Relaxed structures: Ga16RhSe15

A second Rh atom was put on Se sites at different distances from the first, in Rh-doped GaSe. All runs used one cell of 32 atoms, in which the atoms and the lattice relaxed.

Ga16RhSe15 (P3m1), relaxed in r2SCAN+D3(BJ):
{"group": "P3m1", "cell": {"a": 7.522, "c": 15.451}, "sites": [["Ga", "1a", 0, 0, 0.1753], ["Ga", "1a", 0, 0, 0.3321], ["Ga", "1c", "2/3", "1/3", 0.6667], ["Ga", "1c", "2/3", "1/3", 0.8235], ["Ga", "3d", 0.001, 0.5005, 0.1789], ["Ga", "3d", 0.1439, 0.2878, 0.6607], ["Ga", "3d", 0.1633, 0.3267, 0.8196], ["Ga", "3d", 0.5005, 0.001, 0.3366], ["Rh", "1a", 0, 0, 0.5671], ["Se", "1a", 0, 0, 0.9006], ["Se", "1c", "2/3", "1/3", 0.1052], ["Se", "1c", "2/3", "1/3", 0.41], ["Se", "3d", 0.0031, 0.5015, 0.6029], ["Se", "3d", 0.0034, 0.5017, 0.8936], ["Se", "3d", 0.1642, 0.3284, 0.4107], ["Se", "3d", 0.1675, 0.3351, 0.1035]]}

Ga16RhSe15 (P3m1), relaxed in rVV10:
{"group": "P3m1", "cell": {"a": 7.709, "c": 15.537}, "sites": [["Ga", "1a", 0, 0, 0.1728], ["Ga", "1a", 0, 0, 0.3319], ["Ga", "1c", "2/3", "1/3", 0.667], ["Ga", "1c", "2/3", "1/3", 0.8263], ["Ga", "3d", 0.0009, 0.5004, 0.1766], ["Ga", "3d", 0.1449, 0.2897, 0.6603], ["Ga", "3d", 0.1639, 0.3279, 0.8218], ["Ga", "3d", 0.5005, 0.0009, 0.3366], ["Rh", "1a", 0, 0, 0.5669], ["Se", "1a", 0, 0, 0.9034], ["Se", "1c", "2/3", "1/3", 0.1016], ["Se", "1c", "2/3", "1/3", 0.4111], ["Se", "3d", 0.002, 0.501, 0.6012], ["Se", "3d", 0.0032, 0.5016, 0.8977], ["Se", "3d", 0.164, 0.3279, 0.4122], ["Se", "3d", 0.1675, 0.335, 0.0999]]}

Ga8RhSe7 (C2/m), close pair, spin-polarized, relaxed in r2SCAN+D3(BJ):
{"group": "C2/m", "cell": {"a": 12.983, "b": 7.58, "c": 14.801, "beta": 91.88}, "sites": [["Ga", "4i", 0.036, 0, 0.649], ["Ga", "4i", 0.0688, 0, 0.8144], ["Ga", "4i", 0.0751, 0.5, 0.653], ["Ga", "4i", 0.0802, 0.5, 0.8168], ["Ga", "8j", 0.1627, 0.2178, 0.352], ["Ga", "8j", 0.1726, 0.2439, 0.1861], ["Rh", "4i", 0.1066, 0, 0.4592], ["Se", "4i", 0.0877, 0.5, 0.1123], ["Se", "4i", 0.0903, 0, 0.0998], ["Se", "4i", 0.0969, 0.5, 0.4064], ["Se", "8j", 0.1531, 0.2359, 0.59], ["Se", "8j", 0.1623, 0.2447, 0.8902]]}

Ga8RhSe7 (C2/m), close pair, spin-polarized, relaxed in rVV10:
{"group": "C2/m", "cell": {"a": 13.344, "b": 7.764, "c": 14.965, "beta": 92.23}, "sites": [["Ga", "4i", 0.0378, 0, 0.1519], ["Ga", "4i", 0.0698, 0, 0.3188], ["Ga", "4i", 0.0729, 0.5, 0.1537], ["Ga", "4i", 0.0797, 0.5, 0.3199], ["Ga", "8j", 0.1644, 0.2167, 0.8517], ["Ga", "8j", 0.1733, 0.2445, 0.6837], ["Rh", "4i", 0.1046, 0, 0.9569], ["Se", "4i", 0.0875, 0.5, 0.6085], ["Se", "4i", 0.0897, 0, 0.5967], ["Se", "4i", 0.099, 0.5, 0.9061], ["Se", "8j", 0.1509, 0.2353, 0.0897], ["Se", "8j", 0.163, 0.2457, 0.3949]]}

Ga8RhSe7 (Pm), middle pair, relaxed in r2SCAN+D3(BJ):
{"group": "Pm", "cell": {"a": 6.517, "b": 3.744, "c": 15.411, "beta": 94.12}, "sites": [["Ga", "1a", 0.2826, 0, 0.6683], ["Ga", "1a", 0.3056, 0, 0.8247], ["Ga", "1a", 0.6867, 0, 0.3375], ["Ga", "1a", 0.6914, 0, 0.1796], ["Ga", "1b", 0.2048, 0.5, 0.1809], ["Ga", "1b", 0.2611, 0.5, 0.3436], ["Ga", "1b", 0.7747, 0.5, 0.6573], ["Ga", "1b", 0.7961, 0.5, 0.8177], ["Rh", "1a", 0.4042, 0, 0.4254], ["Se", "1a", 0.3486, 0, 0.1015], ["Se", "1a", 0.5874, 0, 0.5803], ["Se", "1a", 0.6521, 0, 0.8966], ["Se", "1b", 0.1068, 0.5, 0.593], ["Se", "1b", 0.1414, 0.5, 0.8947], ["Se", "1b", 0.8557, 0.5, 0.1083], ["Se", "1b", 0.9007, 0.5, 0.3908]]}

Ga8RhSe7 (Pm), middle pair, relaxed in rVV10:
{"group": "Pm", "cell": {"a": 6.696, "b": 3.842, "c": 15.592, "beta": 94.72}, "sites": [["Ga", "1a", 0.2081, 0, 0.1781], ["Ga", "1a", 0.266, 0, 0.344], ["Ga", "1a", 0.7672, 0, 0.659], ["Ga", "1a", 0.7924, 0, 0.8213], ["Ga", "1b", 0.2735, 0.5, 0.6699], ["Ga", "1b", 0.3019, 0.5, 0.828], ["Ga", "1b", 0.6961, 0.5, 0.1752], ["Ga", "1b", 0.6979, 0.5, 0.3351], ["Rh", "1b", 0.4176, 0.5, 0.4226], ["Se", "1a", 0.0968, 0, 0.5939], ["Se", "1a", 0.1397, 0, 0.8988], ["Se", "1a", 0.8584, 0, 0.1032], ["Se", "1a", 0.9073, 0, 0.3914], ["Se", "1b", 0.3507, 0.5, 0.0976], ["Se", "1b", 0.5771, 0.5, 0.5811], ["Se", "1b", 0.6494, 0.5, 0.9008]]}

Ga8RhSe7 (P-3m1), far pair, relaxed in r2SCAN+D3(BJ):
{"group": "P-3m1", "cell": {"a": 7.54, "c": 14.763}, "sites": [["Ga", "2d", "1/3", "2/3", 0.6676], ["Ga", "2d", "1/3", "2/3", 0.8288], ["Ga", "6i", 0.1705, 0.341, 0.1894], ["Ga", "6i", 0.1945, 0.3891, 0.3571], ["Rh", "2d", "1/3", "2/3", 0.462], ["Se", "2d", "1/3", "2/3", 0.1039], ["Se", "6i", 0.1617, 0.3234, 0.8915], ["Se", "6i", 0.1704, 0.3408, 0.5898]]}

Ga8RhSe7 (P-3m1), far pair, relaxed in rVV10:
{"group": "P-3m1", "cell": {"a": 7.738, "c": 14.929}, "sites": [["Ga", "2d", "1/3", "2/3", 0.1701], ["Ga", "2d", "1/3", "2/3", 0.3328], ["Ga", "6i", 0.1698, 0.3396, 0.6868], ["Ga", "6i", 0.1937, 0.3875, 0.8567], ["Rh", "2d", "1/3", "2/3", 0.9607], ["Se", "2d", "1/3", "2/3", 0.6014], ["Se", "6i", 0.1617, 0.3234, 0.3957], ["Se", "6i", 0.1715, 0.343, 0.0894]]}
